Relaxed structures: NiCl2

Biaxial strain was applied to NiCl2 in the (0001) plane. Positive strain is tensile. The atoms and the rest of the lattice relaxed, so that the only stress is the imposed one.

NiCl2 (R-3m), -1.5% biaxial strain in the (0001) plane, spin-polarized, relaxed in PBE+D3(BJ) (VASP):
{"group": "R-3m", "cell": {"a": 3.397, "c": 17.248}, "sites": [["Cl", "6c", 0, 0, 0.2561], ["Ni", "3a", 0, 0, 0]]}

NiCl2 (R-3m), -4.5% biaxial strain in the (0001) plane, spin-polarized, relaxed in PBE+D3(BJ) (VASP):
{"group": "R-3m", "cell": {"a": 3.293, "c": 17.61}, "sites": [["Cl", "6c", 0, 0, 0.2551], ["Ni", "3a", 0, 0, 0]]}

NiCl2 (R-3m), -4.5% biaxial strain in the (0001) plane, other dimensions held, spin-polarized, relaxed in PBE+D3(BJ) (VASP):
{"group": "R-3m", "cell": {"a": 3.293, "c": 17.078}, "sites": [["Cl", "6c", 0, 0, 0.2532], ["Ni", "3a", 0, 0, 0]]}
